Relaxed structures: Ti2Se

Biaxial strain was applied to Ti2Se in the (0001) plane. Positive strain is tensile. The atoms and the rest of the lattice relaxed, so that the only stress is the imposed one.

Ti2Se (P63/mmc), relaxed in rev-vdW-DF2 (VASP):
{"group": "P6_3/mmc", "cell": {"a": 3.261, "c": 11.308}, "sites": [["Se", "2b", 0, 0, 0.25], ["Ti", "4f", "1/3", "2/3", 0.0921]]}

Ti2Se (P63/mmc), relaxed in OFR2 (VASP):
{"group": "P6_3/mmc", "cell": {"a": 3.254, "c": 11.26}, "sites": [["Se", "2b", 0, 0, 0.25], ["Ti", "4f", "1/3", "2/3", 0.0928]]}

Ti2Se (P63/mmc), relaxed in LDA (CP2K):
{"group": "P6_3/mmc", "cell": {"a": 3.218, "c": 11.081}, "sites": [["Se", "2b", 0, 0, 0.25], ["Ti", "4f", "1/3", "2/3", 0.0925]]}

Ti2Se (P63/mmc), -1.2% biaxial strain in the (0001) plane, relaxed in r2SCAN (our DFT code):
{"group": "P6_3/mmc", "cell": {"a": 3.244, "c": 11.355}, "sites": [["Se", "2b", 0, 0, 0.25], ["Ti", "4f", "1/3", "2/3", 0.0928]]}

Ti2Se (P63/mmc), -1.2% biaxial strain in the (0001) plane, relaxed in PBEsol (our DFT code):
{"group": "P6_3/mmc", "cell": {"a": 3.194, "c": 11.317}, "sites": [["Se", "2b", 0, 0, 0.25], ["Ti", "4f", "1/3", "2/3", 0.0926]]}

Ti2Se (P63/mmc), -1.2% biaxial strain in the (0001) plane, relaxed in LAK (VASP):
{"group": "P6_3/mmc", "cell": {"a": 3.283, "c": 11.508}, "sites": [["Se", "2b", 0, 0, 0.25], ["Ti", "4f", "1/3", "2/3", 0.0928]]}

Ti2Se (P63/mmc), -1.2% biaxial strain in the (0001) plane, relaxed in OFR2 (VASP):
{"group": "P6_3/mmc", "cell": {"a": 3.215, "c": 11.345}, "sites": [["Se", "2b", 0, 0, 0.25], ["Ti", "4f", "1/3", "2/3", 0.0924]]}

Ti2Se (P63/mmc), -1.2% biaxial strain in the (0001) plane, relaxed in HSE06 (our DFT code):
{"group": "P6_3/mmc", "cell": {"a": 3.214, "c": 11.319}, "sites": [["Se", "2b", 0, 0, 0.25], ["Ti", "4f", "1/3", "2/3", 0.0924]]}

Ti2Se (P63/mmc), -2.4% biaxial strain in the (0001) plane, relaxed in r2SCAN (our DFT code):
{"group": "P6_3/mmc", "cell": {"a": 3.204, "c": 11.435}, "sites": [["Se", "2b", 0, 0, 0.25], ["Ti", "4f", "1/3", "2/3", 0.0924]]}

Ti2Se (P63/mmc), -2.4% biaxial strain in the (0001) plane, relaxed in PBEsol (our DFT code):
{"group": "P6_3/mmc", "cell": {"a": 3.156, "c": 11.403}, "sites": [["Se", "2b", 0, 0, 0.25], ["Ti", "4f", "1/3", "2/3", 0.0923]]}

Ti2Se (P63/mmc), -2.4% biaxial strain in the (0001) plane, relaxed in LAK (VASP):
{"group": "P6_3/mmc", "cell": {"a": 3.243, "c": 11.575}, "sites": [["Se", "2b", 0, 0, 0.25], ["Ti", "4f", "1/3", "2/3", 0.0926]]}

Ti2Se (P63/mmc), -2.4% biaxial strain in the (0001) plane, relaxed in OFR2 (VASP):
{"group": "P6_3/mmc", "cell": {"a": 3.176, "c": 11.427}, "sites": [["Se", "2b", 0, 0, 0.25], ["Ti", "4f", "1/3", "2/3", 0.0921]]}

Ti2Se (P63/mmc), -2.4% biaxial strain in the (0001) plane, relaxed in HSE06 (our DFT code):
{"group": "P6_3/mmc", "cell": {"a": 3.175, "c": 11.395}, "sites": [["Se", "2b", 0, 0, 0.25], ["Ti", "4f", "1/3", "2/3", 0.0922]]}

Ti2Se (P63/mmc), -3.6% biaxial strain in the (0001) plane, relaxed in r2SCAN (our DFT code):
{"group": "P6_3/mmc", "cell": {"a": 3.165, "c": 11.514}, "sites": [["Se", "2b", 0, 0, 0.25], ["Ti", "4f", "1/3", "2/3", 0.0921]]}

Ti2Se (P63/mmc), -3.6% biaxial strain in the (0001) plane, relaxed in PBEsol (our DFT code):
{"group": "P6_3/mmc", "cell": {"a": 3.117, "c": 11.487}, "sites": [["Se", "2b", 0, 0, 0.25], ["Ti", "4f", "1/3", "2/3", 0.092]]}

Ti2Se (P63/mmc), -3.6% biaxial strain in the (0001) plane, relaxed in rev-vdW-DF2 (VASP):
{"group": "P6_3/mmc", "cell": {"a": 3.143, "c": 11.562}, "sites": [["Se", "2b", 0, 0, 0.25], ["Ti", "4f", "1/3", "2/3", 0.0911]]}

Ti2Se (P63/mmc), -3.6% biaxial strain in the (0001) plane, relaxed in LAK (VASP):
{"group": "P6_3/mmc", "cell": {"a": 3.203, "c": 11.64}, "sites": [["Se", "2b", 0, 0, 0.25], ["Ti", "4f", "1/3", "2/3", 0.0925]]}

Ti2Se (P63/mmc), -3.6% biaxial strain in the (0001) plane, relaxed in OFR2 (VASP):
{"group": "P6_3/mmc", "cell": {"a": 3.137, "c": 11.509}, "sites": [["Se", "2b", 0, 0, 0.25], ["Ti", "4f", "1/3", "2/3", 0.0918]]}

Ti2Se (P63/mmc), -3.6% biaxial strain in the (0001) plane, relaxed in HSE06 (our DFT code):
{"group": "P6_3/mmc", "cell": {"a": 3.136, "c": 11.47}, "sites": [["Se", "2b", 0, 0, 0.25], ["Ti", "4f", "1/3", "2/3", 0.0919]]}

Ti2Se (P63/mmc), -3.6% biaxial strain in the (0001) plane, relaxed in LDA (CP2K):
{"group": "P6_3/mmc", "cell": {"a": 3.102, "c": 11.346}, "sites": [["Se", "2b", 0, 0, 0.25], ["Ti", "4f", "1/3", "2/3", 0.0915]]}

Ti2Se (P63/mmc), -3.6% biaxial strain in the (0001) plane, other dimensions held, relaxed in r2SCAN (our DFT code):
{"group": "P6_3/mmc", "cell": {"a": 3.165, "c": 11.274}, "sites": [["Se", "2b", 0, 0, 0.25], ["Ti", "4f", "1/3", "2/3", 0.0922]]}

Ti2Se (P63/mmc), -3.6% biaxial strain in the (0001) plane, other dimensions held, relaxed in PBEsol (our DFT code):
{"group": "P6_3/mmc", "cell": {"a": 3.117, "c": 11.23}, "sites": [["Se", "2b", 0, 0, 0.25], ["Ti", "4f", "1/3", "2/3", 0.092]]}

Ti2Se (P63/mmc), -3.6% biaxial strain in the (0001) plane, other dimensions held, relaxed in LAK (VASP):
{"group": "P6_3/mmc", "cell": {"a": 3.203, "c": 11.428}, "sites": [["Se", "2b", 0, 0, 0.25], ["Ti", "4f", "1/3", "2/3", 0.0921]]}

Ti2Se (P63/mmc), -3.6% biaxial strain in the (0001) plane, other dimensions held, relaxed in OFR2 (VASP):
{"group": "P6_3/mmc", "cell": {"a": 3.137, "c": 11.257}, "sites": [["Se", "2b", 0, 0, 0.25], ["Ti", "4f", "1/3", "2/3", 0.0918]]}

Ti2Se (P63/mmc), -3.6% biaxial strain in the (0001) plane, other dimensions held, relaxed in HSE06 (our DFT code):
{"group": "P6_3/mmc", "cell": {"a": 3.136, "c": 11.233}, "sites": [["Se", "2b", 0, 0, 0.25], ["Ti", "4f", "1/3", "2/3", 0.092]]}
